Relaxed structures: Cs2SrSn2Se4

One point defect at a time was put into Cs2SrSn2Se4: Se vacancy (3-fold site); Se vacancy (7-fold site); Sn-on-Se antisite (7-fold site). The perfect cell has 27 atoms. Its lattice was held, and the atoms relaxed.

Cs2SrSn2Se4 (C2/m), relaxed in r2SCAN+D3(BJ)-ATM:
{"group": "C2/m", "cell": {"a": 18.264, "b": 4.248, "c": 9.112, "beta": 117.77}, "sites": [["Cs", "4i", 0.1175, 0, 0.5441], ["Se", "4i", 0.0445, 0.5, 0.801], ["Se", "4i", 0.1868, 0, 0.239], ["Sn", "4i", 0.1955, 0.5, 0.0484], ["Sr", "2a", 0, 0, 0]]}

A neutral Se vacancy (3-fold site) in Cs2SrSn2Se4 (C2/m), 27-atom cell, relaxed in HSE06:
26
Lattice="4.1984 0 -8.1335 -9.2627 6.4351 0.0122 9.2627 6.4351 -0.0122" pbc="T T T"
Sn 7.593 6.435 -7.775
Sn -1.781 4.366 -7.658
Sn -1.781 8.504 -7.658
Se 2.577 2.14 -6.53
Se 2.545 6.435 -6.542
Se 2.577 10.73 -6.53
Se 6.63 4.305 -6.256
Se 6.63 8.565 -6.256
Cs 0.162 4.221 -4.462
Cs 9.303 6.435 -4.451
Cs 0.162 8.649 -4.462
Cs 4.15 4.305 -3.666
Cs -5.124 6.435 -3.7
Cs 4.15 8.565 -3.666
Se -2.435 4.298 -1.908
Se 6.756 6.435 -1.879
Se -2.435 8.573 -1.908
Se 1.684 2.14 -1.627
Se 1.667 6.435 -1.618
Se 1.684 10.73 -1.627
Sn 5.843 4.21 -0.359
Sn -3.363 6.435 -0.413
Sn 5.843 8.66 -0.359
Sr 9.191 6.435 -0.103
Sr 0.011 4.293 -0.013
Sr 0.011 8.578 -0.013

A neutral Se vacancy (3-fold site) in Cs2SrSn2Se4 (C2/m), 27-atom cell, relaxed in PBEsol:
26
Lattice="4.1287 0 -7.9993 -9.0457 6.338 0.0447 9.0457 6.338 -0.0447" pbc="T T T"
Sn 7.489 6.338 -7.65
Sn -1.676 4.328 -7.51
Sn -1.676 8.348 -7.51
Se 2.546 2.107 -6.372
Se 2.518 6.338 -6.386
Se 2.546 10.569 -6.372
Se 6.523 4.223 -6.108
Se 6.523 8.453 -6.108
Cs 0.192 4.155 -4.376
Cs 9.131 6.338 -4.391
Cs 0.192 8.52 -4.376
Cs 4.037 4.239 -3.619
Cs -5.006 6.338 -3.63
Cs 4.037 8.437 -3.619
Se -2.388 4.233 -1.916
Se 6.575 6.338 -1.911
Se -2.388 8.443 -1.916
Se 1.647 2.102 -1.649
Se 1.633 6.338 -1.631
Se 1.647 10.574 -1.649
Sn 5.661 4.141 -0.366
Sn -3.313 6.338 -0.4
Sn 5.661 8.535 -0.366
Sr 8.967 6.338 -0.132
Sr 0.016 4.225 -0.011
Sr 0.016 8.451 -0.011

A neutral Se vacancy (3-fold site) in Cs2SrSn2Se4 (C2/m), 27-atom cell, relaxed in r2SCAN:
26
Lattice="4.2056 0 -8.1331 -9.2165 6.4161 0.0443 9.2165 6.4161 -0.0443" pbc="T T T"
Sn 7.602 6.416 -7.783
Sn -1.733 4.35 -7.628
Sn -1.733 8.482 -7.628
Se 2.589 2.134 -6.517
Se 2.557 6.416 -6.528
Se 2.589 10.699 -6.517
Se 6.63 4.299 -6.242
Se 6.63 8.534 -6.242
Cs 9.302 6.416 -4.467
Cs 0.186 4.209 -4.443
Cs 0.186 8.623 -4.443
Cs 4.121 4.296 -3.684
Cs -5.093 6.416 -3.695
Cs 4.121 8.536 -3.684
Se -2.429 4.29 -1.917
Se 6.728 6.416 -1.924
Se -2.429 8.543 -1.917
Se 1.681 2.137 -1.638
Se 1.662 6.416 -1.63
Se 1.681 10.695 -1.638
Sn 5.797 4.198 -0.381
Sn -3.363 6.416 -0.402
Sn 5.797 8.634 -0.381
Sr 9.156 6.416 -0.132
Sr 0.01 4.28 -0.013
Sr 0.01 8.552 -0.013

A neutral Se vacancy (3-fold site) in Cs2SrSn2Se4 (C2/m), 27-atom cell, relaxed in r2SCAN+D3(BJ)-ATM:
26
Lattice="4.1865 0 -8.093 -9.1319 6.372 0.0661 9.1319 6.372 -0.0661" pbc="T T T"
Sn 7.568 6.372 -7.738
Sn -1.685 4.342 -7.566
Sn -1.685 8.402 -7.566
Se 2.577 2.119 -6.474
Se 2.54 6.372 -6.491
Se 2.577 10.625 -6.474
Se 6.594 4.26 -6.194
Se 6.594 8.484 -6.194
Cs 0.198 4.185 -4.405
Cs 9.242 6.372 -4.443
Cs 0.198 8.559 -4.405
Cs 4.079 4.27 -3.682
Cs -5.016 6.372 -3.699
Cs 4.079 8.474 -3.682
Se -2.411 4.256 -1.919
Se 6.656 6.372 -1.941
Se -2.411 8.488 -1.919
Se 1.679 2.121 -1.641
Se 1.657 6.372 -1.626
Se 1.679 10.623 -1.641
Sn 5.722 4.167 -0.393
Sn -3.349 6.372 -0.407
Sn 5.722 8.577 -0.393
Sr 9.075 6.372 -0.153
Sr 0.012 4.249 -0.012
Sr 0.012 8.495 -0.012

A neutral Se vacancy (7-fold site) in Cs2SrSn2Se4 (C2/m), 27-atom cell, relaxed in HSE06:
26
Lattice="4.1984 0 -8.1335 -9.2627 6.4351 0.0122 9.2627 6.4351 -0.0122" pbc="T T T"
Sr -5.084 6.435 -8.076
Sn -1.54 4.573 -7.899
Sn -1.54 8.297 -7.899
Sn 7.489 6.435 -7.717
Se 2.585 2.237 -6.503
Se 2.585 10.633 -6.503
Se 6.536 4.384 -6.263
Se 6.536 8.486 -6.263
Se -2.615 6.435 -6.227
Cs -0.12 4.161 -4.458
Cs 9.298 6.435 -4.465
Cs -0.12 8.709 -4.458
Cs 4.162 4.249 -3.618
Cs -5.096 6.435 -3.604
Cs 4.162 8.621 -3.618
Se -2.497 4.332 -1.869
Se -2.497 8.538 -1.869
Se 6.827 6.435 -1.832
Se 1.682 2.048 -1.657
Se 1.609 6.435 -1.68
Se 1.682 10.822 -1.657
Sn 5.853 4.301 -0.316
Sn 5.853 8.569 -0.316
Sn -3.168 6.435 -0.191
Sr 0.09 4.205 -0.142
Sr 0.09 8.665 -0.142

A neutral Se vacancy (7-fold site) in Cs2SrSn2Se4 (C2/m), 27-atom cell, relaxed in PBEsol:
26
Lattice="4.1287 0 -7.9993 -9.0457 6.338 0.0447 9.0457 6.338 -0.0447" pbc="T T T"
Sr -4.939 6.338 -7.907
Sn -1.462 4.458 -7.719
Sn -1.462 8.218 -7.719
Sn 7.395 6.338 -7.622
Se 2.543 2.201 -6.35
Se 2.543 10.475 -6.35
Se 6.449 4.277 -6.141
Se 6.449 8.399 -6.141
Se -2.522 6.338 -6.036
Cs -0.044 4.115 -4.358
Cs 9.132 6.338 -4.416
Cs -0.044 8.561 -4.358
Cs 4.053 4.177 -3.587
Cs 4.053 8.499 -3.587
Cs -4.998 6.338 -3.507
Se -2.455 4.261 -1.881
Se 6.649 6.338 -1.888
Se -2.455 8.415 -1.881
Se 1.622 2.037 -1.663
Se 1.583 6.338 -1.701
Se 1.622 10.639 -1.663
Sn 5.672 4.232 -0.339
Sn 5.672 8.444 -0.339
Sn -3.08 6.338 -0.164
Sr 0.067 4.157 -0.128
Sr 0.067 8.519 -0.128

A neutral Se vacancy (7-fold site) in Cs2SrSn2Se4 (C2/m), 27-atom cell, relaxed in r2SCAN:
26
Lattice="4.2056 0 -8.1331 -9.2165 6.4161 0.0443 9.2165 6.4161 -0.0443" pbc="T T T"
Sr 4.185 0 -8.091
Sn -1.5 4.537 -7.861
Sn -1.5 8.296 -7.861
Sn 7.503 6.416 -7.726
Se 2.589 2.226 -6.494
Se 2.589 10.606 -6.494
Se 6.541 4.365 -6.252
Se 6.541 8.467 -6.252
Se -2.572 6.416 -6.184
Cs 9.297 6.416 -4.483
Cs -0.063 4.154 -4.436
Cs -0.063 8.678 -4.436
Cs 4.127 4.236 -3.642
Cs -5.077 6.416 -3.588
Cs 4.127 8.596 -3.642
Se -2.485 4.318 -1.883
Se 6.786 6.416 -1.886
Se -2.485 8.514 -1.883
Se 1.669 2.056 -1.662
Se 1.613 6.416 -1.692
Se 1.669 10.776 -1.662
Sn 5.806 4.288 -0.35
Sn 5.806 8.545 -0.35
Sn -3.146 6.416 -0.177
Sr 0.078 4.205 -0.133
Sr 0.078 8.627 -0.133

A neutral Se vacancy (7-fold site) in Cs2SrSn2Se4 (C2/m), 27-atom cell, relaxed in r2SCAN+D3(BJ)-ATM:
26
Lattice="4.1865 0 -8.093 -9.1319 6.372 0.0661 9.1319 6.372 -0.0661" pbc="T T T"
Sr 4.165 0 -8.05
Sn -1.455 4.491 -7.79
Sn -1.455 8.253 -7.79
Sn 7.473 6.372 -7.691
Se 2.568 2.209 -6.455
Se 2.568 10.535 -6.455
Se 6.51 4.325 -6.212
Se 6.51 8.419 -6.212
Se -2.527 6.372 -6.116
Cs 9.235 6.372 -4.469
Cs -0.024 4.136 -4.395
Cs -0.024 8.608 -4.395
Cs 4.08 4.213 -3.652
Cs 4.08 8.531 -3.652
Cs -5.036 6.372 -3.559
Se -2.469 4.288 -1.889
Se 6.717 6.372 -1.917
Se -2.469 8.456 -1.889
Se 1.659 2.049 -1.657
Se 1.612 6.372 -1.692
Se 1.659 10.695 -1.657
Sn 5.731 4.259 -0.377
Sn 5.731 8.485 -0.377
Sn -3.103 6.372 -0.166
Sr 0.066 4.185 -0.125
Sr 0.066 8.559 -0.125

A neutral Sn-on-Se antisite (7-fold site) in Cs2SrSn2Se4 (C2/m), 27-atom cell, spin-polarized, relaxed in HSE06:
27
Lattice="4.1984 0 -8.1335 -9.2627 6.4351 0.0122 9.2627 6.4351 -0.0122" pbc="T T T"
Sr -5.06 6.435 -8.112
Sn -1.641 4.356 -7.795
Sn 7.554 6.435 -7.756
Sn -1.641 8.515 -7.795
Se 2.579 2.18 -6.525
Se 2.579 10.69 -6.525
Se 6.617 4.274 -6.281
Sn 2.446 6.435 -6.257
Se 6.617 8.596 -6.281
Se -2.609 6.435 -6.243
Cs 9.327 6.435 -4.475
Cs -0.033 4.158 -4.398
Cs -0.033 8.712 -4.398
Cs -5.146 6.435 -3.716
Cs 4.176 4.23 -3.614
Cs 4.176 8.64 -3.614
Se -2.449 4.27 -1.898
Se 6.843 6.435 -1.88
Se -2.449 8.6 -1.898
Se 1.672 2.095 -1.642
Se 1.643 6.435 -1.617
Se 1.672 10.775 -1.642
Sn 5.888 4.293 -0.354
Sn -3.44 6.435 -0.446
Sn 5.888 8.577 -0.354
Sr 0.07 4.214 -0.105
Sr 0.07 8.656 -0.105

A neutral Sn-on-Se antisite (7-fold site) in Cs2SrSn2Se4 (C2/m), 27-atom cell, spin-polarized, relaxed in PBEsol:
27
Lattice="4.1287 0 -7.9993 -9.0457 6.338 0.0447 9.0457 6.338 -0.0447" pbc="T T T"
Sr -4.922 6.338 -7.932
Sn -1.543 4.294 -7.642
Sn 7.437 6.338 -7.642
Sn -1.543 8.382 -7.642
Se 2.544 2.164 -6.37
Se 2.544 10.512 -6.37
Se 6.487 4.213 -6.145
Se -2.51 6.338 -6.053
Sn 2.487 6.338 -6.106
Se 6.487 8.463 -6.145
Cs 9.142 6.338 -4.419
Cs 0.022 4.108 -4.323
Cs 0.022 8.568 -4.323
Cs 4.057 4.149 -3.556
Cs -5.033 6.338 -3.608
Cs 4.057 8.527 -3.556
Se -2.42 4.211 -1.922
Se 6.661 6.338 -1.916
Se -2.42 8.465 -1.922
Se 1.62 2.055 -1.659
Se 1.628 6.338 -1.667
Se 1.62 10.621 -1.659
Sn 5.703 4.229 -0.365
Sn -3.321 6.338 -0.392
Sn 5.703 8.447 -0.365
Sr 0.06 4.165 -0.123
Sr 0.06 8.511 -0.123

A neutral Sn-on-Se antisite (7-fold site) in Cs2SrSn2Se4 (C2/m), 27-atom cell, spin-polarized, relaxed in r2SCAN:
27
Lattice="4.2056 0 -8.1331 -9.2165 6.4161 0.0443 9.2165 6.4161 -0.0443" pbc="T T T"
Sr -5.008 6.416 -8.077
Sn -1.591 4.343 -7.766
Sn 7.56 6.416 -7.762
Sn -1.591 8.49 -7.766
Se 2.587 2.174 -6.514
Se 2.587 10.658 -6.514
Se 6.613 4.267 -6.267
Sn 2.475 6.416 -6.261
Se 6.613 8.566 -6.267
Se -2.562 6.416 -6.194
Cs 9.312 6.416 -4.49
Cs 0.012 4.148 -4.382
Cs 0.012 8.684 -4.382
Cs -5.126 6.416 -3.699
Cs 4.145 4.204 -3.627
Cs 4.145 8.628 -3.627
Se -2.444 4.261 -1.915
Se 6.803 6.416 -1.925
Se -2.444 8.572 -1.915
Se 1.663 2.09 -1.648
Se 1.647 6.416 -1.636
Se 1.663 10.743 -1.648
Sn 5.841 4.281 -0.381
Sn -3.427 6.416 -0.435
Sn 5.841 8.551 -0.381
Sr 0.064 4.21 -0.104
Sr 0.064 8.622 -0.104

A neutral Sn-on-Se antisite (7-fold site) in Cs2SrSn2Se4 (C2/m), 27-atom cell, spin-polarized, relaxed in r2SCAN+D3(BJ)-ATM:
27
Lattice="4.1865 0 -8.093 -9.1319 6.372 0.0661 9.1319 6.372 -0.0661" pbc="T T T"
Sr -4.944 6.372 -8.011
Sn -1.541 4.312 -7.702
Sn 7.528 6.372 -7.723
Sn -1.541 8.432 -7.702
Se 2.571 2.162 -6.473
Se 2.571 10.582 -6.473
Se 6.574 4.24 -6.223
Sn 2.475 6.372 -6.223
Se 6.574 8.504 -6.223
Se -2.513 6.372 -6.123
Cs 9.246 6.372 -4.473
Cs 0.041 4.121 -4.346
Cs 0.041 8.623 -4.346
Cs -5.081 6.372 -3.671
Cs 4.102 4.168 -3.624
Cs 4.102 8.576 -3.624
Se 6.733 6.372 -1.951
Se -2.428 4.233 -1.923
Se -2.428 8.511 -1.923
Se 1.654 2.074 -1.646
Se 1.646 6.372 -1.643
Se 1.654 10.67 -1.646
Sn 5.767 4.253 -0.403
Sn -3.4 6.372 -0.431
Sn 5.767 8.491 -0.403
Sr 0.06 4.185 -0.106
Sr 0.06 8.559 -0.106
